Crystal record: Pt2NiAl3 (R3m)

The starting structure is that of PtAl2 (Fm-3m), with 1/4 of the Al replaced by Ni in one ordered arrangement.

Method
The geometry is from r2SCAN (our DFT code, 500 eV cutoff) under symmetry constraints. Values from the hybrid HSE06 (our DFT code), PBEsol (our DFT code) and the machine-learned potential PET-OMat-S follow a separate relaxation.

Computing times, on virtual CPUs of a shared AMD EPYC server
Method | k-points | One run
r2SCAN (our DFT code) | 10×10×10 | 90 s on 1 CPU
r2SCAN (VASP) | 10×10×10 | not given
PBEsol (our DFT code) | 10×10×10 | 62 s on 1 CPU
rMGGAC (VASP) | 10×10×10 | not given
r2SCAN+rVV10 (our DFT code) | 10×10×10 | 53 s on 1 CPU
HSE06 (our DFT code) | 8×8×8 | 68 s on 6 CPUs
PET-OMat-S | n/a | under 1 s on 1 CPU
PBEsol+DMFT (w2dynamics) | 10×10×10 | not given
One run is the wall time to compute the 6-atom cell from scratch, at fixed geometry with those k-points, plus any analysis of its bands, orbitals and charges, which differs between methods. DMFT's k-points and times are for primitive cells, which can have fewer atoms, and one run covers its bands and all the iterations of its loop.

The properties listed below are for a state with no moment on Ni. HSE06 tends to make a metal's bands too wide and its moments too large, so a GGA is often nearer to measurement. The density of states is a broadened average over interpolated bands, and can be 20% or more from the value at the Fermi level itself.

Properties
Property | r2SCAN | HSE06 | PBEsol | PET-OMat-S
Formation energy (eV/atom) | −0.708 | −0.722 | −0.628 | −0.670
Volume per atom (Å³) | 16.45 | 16.43 | 16.34 | 16.82
Bulk modulus (GPa) | n/a | n/a | n/a | 132
Density of states at E_F (states/eV per atom) | 0.45 | 0.35 | 0.47 | n/a

It has no band gap in r2SCAN. It has none in HSE06 either. RPA@r2SCAN in the program VASP has no result, as it didn't converge within the allowed steps. The force field EAM has no result, as its cell changes shape by over a third as it relaxes. Dynamical mean-field theory (PBEsol+DMFT in w2dynamics; U = 8.5 eV and J = 0.93 eV on Ni d) describes the paramagnet at 600 K. Such results depend on U and J. The paramagnet is a Fermi liquid. It has a mass enhancement of 1.3 and no large unscreened d moment.

Stability
At 0 K, PET-OMat-S finds no imaginary vibration in a supercell of 24 atoms.

Structure
The crystal is trigonal (R3m). Its primitive cell in extended XYZ format, in Å:
6
Lattice="2.0239 3.5054 0 -2.0239 3.5054 0 0 -2.337 6.9548" pbc="T T T"
Al 0 2.337 0.94
Al 0 0 2.61
Al 0 2.337 5.941
Ni 0 4.674 4.442
Pt 0 0 0.011
Pt 0 2.337 3.442